Relaxed structures: Ga3AlAs3Sb

Films of Ga3AlAs3Sb with (11-20) faces were cut to different thicknesses. Each has the bulk's composition, and bare surfaces. Indices refer to the conventional cell of the ordered crystal (P3m1). The in-plane lattice was held at the bulk's, and all atoms relaxed.

Ga3AlAs3Sb (P3m1), relaxed in PBE (GPAW):
{"group": "P3m1", "cell": {"a": 4.141, "c": 13.663}, "sites": [["Al", "1b", "1/3", "2/3", 0.988], ["As", "1b", "1/3", "2/3", 0.6875], ["As", "1c", "2/3", "1/3", 0.4442], ["As", "1c", "2/3", "1/3", 0.9312], ["Ga", "1b", "1/3", "2/3", 0.5035], ["Ga", "1c", "2/3", "1/3", 0.2615], ["Ga", "1c", "2/3", "1/3", 0.7468], ["Sb", "1b", "1/3", "2/3", 0.1853]]}

The (11-20) surface of Ga3AlAs3Sb (P3m1), 4.1 Å film, relaxed in PBE (GPAW):
16
Lattice="13.6641 0 0 0 7.1723 0 0 0 15.0675" pbc="T T F"
Sb 11.229 1.169 6.053
As 4.404 1.052 6.328
As 7.774 6.074 6.326
As 1.033 6.065 6.355
Al 13.623 0.917 7.195
Ga 10.051 6.285 7.232
Ga 6.676 0.899 7.251
Ga 3.309 6.229 7.254
Ga 3.309 2.643 7.813
Ga 10.051 2.699 7.836
Ga 6.676 4.485 7.816
Al 13.623 4.503 7.872
As 1.033 2.479 8.712
As 7.774 2.487 8.742
As 4.404 4.638 8.74
Sb 11.229 4.755 9.014

The (11-20) surface of Ga3AlAs3Sb (P3m1), 6.2 Å film, relaxed in PBE (GPAW):
24
Lattice="13.6641 0 0 0 7.1723 0 0 0 17.135" pbc="T T F"
Sb 11.148 1.416 6.098
As 4.299 1.322 6.332
As 0.971 5.844 6.345
As 7.63 5.858 6.323
Ga 9.991 6.342 6.818
Al 13.611 0.812 6.943
Ga 6.627 0.837 6.954
Ga 3.295 6.334 6.953
Ga 10.291 2.194 8.568
Ga 3.581 2.263 8.568
As 1.01 2.398 8.568
As 7.741 2.42 8.568
As 4.382 4.734 8.568
Sb 11.226 4.744 8.568
Al 0.308 4.878 8.568
Ga 6.95 4.905 8.568
Ga 6.627 0.837 10.181
Al 13.611 0.812 10.192
Ga 3.295 6.334 10.182
Ga 9.991 6.342 10.318
As 4.299 1.322 10.803
As 0.971 5.844 10.79
As 7.63 5.858 10.812
Sb 11.148 1.416 11.037

The (11-20) surface of Ga3AlAs3Sb (P3m1), 8.3 Å film, relaxed in PBE (GPAW):
32
Lattice="13.6641 0 0 0 7.1723 0 0 0 19.2025" pbc="T T F"
Sb 11.16 1.369 5.977
As 4.276 1.271 6.355
As 0.952 5.885 6.394
As 7.629 5.905 6.354
Ga 9.976 6.392 6.899
Al 13.553 0.814 7.038
Ga 6.574 0.825 7.067
Ga 3.251 6.34 7.091
Ga 10.23 2.278 8.342
Ga 3.533 2.325 8.495
Al 0.236 4.821 8.514
Ga 6.914 4.838 8.504
As 0.99 2.404 8.584
As 7.713 2.415 8.578
As 4.367 4.735 8.612
Sb 11.182 4.76 8.598
As 4.367 1.149 10.591
Sb 11.182 1.174 10.605
As 0.99 5.99 10.619
As 7.713 6.001 10.625
Al 0.236 1.235 10.688
Ga 6.914 1.252 10.699
Ga 3.533 5.911 10.708
Ga 10.23 5.864 10.86
Ga 3.251 2.754 12.111
Ga 6.574 4.412 12.136
Al 13.553 4.401 12.164
Ga 9.976 2.806 12.304
As 0.952 2.299 12.809
As 7.629 2.319 12.848
As 4.276 4.858 12.848
Sb 11.16 4.955 13.225

The (11-20) surface of Ga3AlAs3Sb (P3m1), 10.3 Å film, relaxed in PBE (GPAW):
40
Lattice="13.6641 0 0 0 7.1723 0 0 0 21.27" pbc="T T F"
Sb 11.143 1.394 6
As 4.256 1.291 6.388
As 0.94 5.881 6.41
As 7.59 5.899 6.359
Ga 9.95 6.391 6.822
Al 13.535 0.808 7.044
Ga 6.554 0.824 7.071
Ga 3.235 6.352 7.089
Ga 10.215 2.279 8.377
Ga 3.515 2.324 8.539
Al 0.227 4.823 8.536
Ga 6.887 4.842 8.524
Sb 11.181 4.751 8.468
As 0.977 2.41 8.583
As 7.7 2.425 8.573
As 4.352 4.727 8.592
Al 0.216 1.191 10.635
As 4.345 1.189 10.635
Ga 6.885 1.207 10.635
Sb 11.168 1.201 10.635
Ga 10.182 5.924 10.635
As 0.992 5.964 10.635
Ga 3.529 5.956 10.635
As 7.674 5.972 10.635
Ga 3.515 2.324 12.731
As 0.977 2.41 12.687
As 7.7 2.425 12.697
As 4.352 4.727 12.678
Al 0.227 4.823 12.734
Ga 6.887 4.842 12.746
Sb 11.181 4.751 12.802
Ga 10.215 2.279 12.893
Ga 6.554 0.824 14.199
Al 13.535 0.808 14.226
Ga 3.235 6.352 14.181
Ga 9.95 6.391 14.448
As 4.256 1.291 14.882
As 0.94 5.881 14.86
As 7.59 5.899 14.911
Sb 11.143 1.394 15.27
